Relaxed structures: SnSi4C3Ge2

In SnSi4C3Ge2, every Sn atom was replaced by Zr, Hf or Pb. Each began in the structure of SnSi4C3Ge2, and the atoms and the lattice relaxed within its symmetry.

SnSi4C3Ge2 (Imm2), relaxed in LDA (SIESTA):
{"group": "Imm2", "cell": {"a": 3.099, "b": 3.213, "c": 31.562}, "sites": [["C", "2b", 0, 0.5, 0.2306], ["C", "2b", 0, 0.5, 0.4044], ["C", "2b", 0, 0.5, 0.9719], ["Ge", "2b", 0, 0.5, 0.5678], ["Ge", "2b", 0, 0.5, 0.8159], ["Si", "2a", 0, 0, 0.373], ["Si", "2a", 0, 0, 0.5073], ["Si", "2a", 0, 0, 0.7597], ["Si", "2a", 0, 0, 0.9398], ["Sn", "2a", 0, 0, 0.1796]]}

ZrSi4C3Ge2 (Imm2), unstable to distortion according to a learned potential, relaxed in rev-vdW-DF2 (VASP):
{"group": "Imm2", "cell": {"a": 3.145, "b": 3.31, "c": 28.517}, "sites": [["C", "2b", 0, 0.5, 0.2158], ["C", "2b", 0, 0.5, 0.4076], ["C", "2b", 0, 0.5, 0.9816], ["Ge", "2b", 0, 0.5, 0.5836], ["Ge", "2b", 0, 0.5, 0.809], ["Si", "2a", 0, 0, 0.3726], ["Si", "2a", 0, 0, 0.5203], ["Si", "2a", 0, 0, 0.7474], ["Si", "2a", 0, 0, 0.9459], ["Zr", "2a", 0, 0, 0.1662]]}

ZrSi4C3Ge2 (Imm2), unstable to distortion according to a learned potential, relaxed in LDA (SIESTA):
{"group": "Imm2", "cell": {"a": 3.129, "b": 3.273, "c": 28.328}, "sites": [["C", "2a", 0, 0, 0.2152], ["C", "2a", 0, 0, 0.4077], ["C", "2a", 0, 0, 0.982], ["Ge", "2a", 0, 0, 0.584], ["Ge", "2a", 0, 0, 0.8092], ["Si", "2b", 0, 0.5, 0.3726], ["Si", "2b", 0, 0.5, 0.5205], ["Si", "2b", 0, 0.5, 0.7469], ["Si", "2b", 0, 0.5, 0.9462], ["Zr", "2b", 0, 0.5, 0.1658]]}

HfSi4C3Ge2 (Imm2), unstable to distortion according to a learned potential, relaxed in rev-vdW-DF2 (VASP):
{"group": "Imm2", "cell": {"a": 3.15, "b": 3.308, "c": 28.308}, "sites": [["C", "2b", 0, 0.5, 0.215], ["C", "2b", 0, 0.5, 0.4074], ["C", "2b", 0, 0.5, 0.9819], ["Ge", "2b", 0, 0.5, 0.5845], ["Ge", "2b", 0, 0.5, 0.8086], ["Hf", "2a", 0, 0, 0.1665], ["Si", "2a", 0, 0, 0.3721], ["Si", "2a", 0, 0, 0.5209], ["Si", "2a", 0, 0, 0.7472], ["Si", "2a", 0, 0, 0.946]]}

HfSi4C3Ge2 (Imm2), unstable to distortion according to a learned potential, relaxed in LDA (SIESTA):
{"group": "Imm2", "cell": {"a": 3.128, "b": 3.27, "c": 28.138}, "sites": [["C", "2a", 0, 0, 0.2141], ["C", "2a", 0, 0, 0.4076], ["C", "2a", 0, 0, 0.9824], ["Ge", "2a", 0, 0, 0.5851], ["Ge", "2a", 0, 0, 0.8086], ["Hf", "2b", 0, 0.5, 0.166], ["Si", "2b", 0, 0.5, 0.3723], ["Si", "2b", 0, 0.5, 0.5212], ["Si", "2b", 0, 0.5, 0.7463], ["Si", "2b", 0, 0.5, 0.9463]]}

PbSi4C3Ge2 (Imm2), relaxed in rev-vdW-DF2 (VASP):
{"group": "Imm2", "cell": {"a": 3.154, "b": 3.239, "c": 31.877}, "sites": [["C", "2b", 0, 0.5, 0.2333], ["C", "2b", 0, 0.5, 0.405], ["C", "2b", 0, 0.5, 0.9717], ["Ge", "2b", 0, 0.5, 0.5665], ["Ge", "2b", 0, 0.5, 0.8171], ["Pb", "2a", 0, 0, 0.1764], ["Si", "2a", 0, 0, 0.3731], ["Si", "2a", 0, 0, 0.5067], ["Si", "2a", 0, 0, 0.7603], ["Si", "2a", 0, 0, 0.9397]]}

PbSi4C3Ge2 (Imm2), relaxed in LDA (SIESTA):
{"group": "Imm2", "cell": {"a": 3.124, "b": 3.219, "c": 31.569}, "sites": [["C", "2a", 0, 0, 0.2321], ["C", "2a", 0, 0, 0.4051], ["C", "2a", 0, 0, 0.9723], ["Ge", "2a", 0, 0, 0.5675], ["Ge", "2a", 0, 0, 0.8166], ["Pb", "2b", 0, 0.5, 0.1758], ["Si", "2b", 0, 0.5, 0.3733], ["Si", "2b", 0, 0.5, 0.5074], ["Si", "2b", 0, 0.5, 0.7598], ["Si", "2b", 0, 0.5, 0.9401]]}
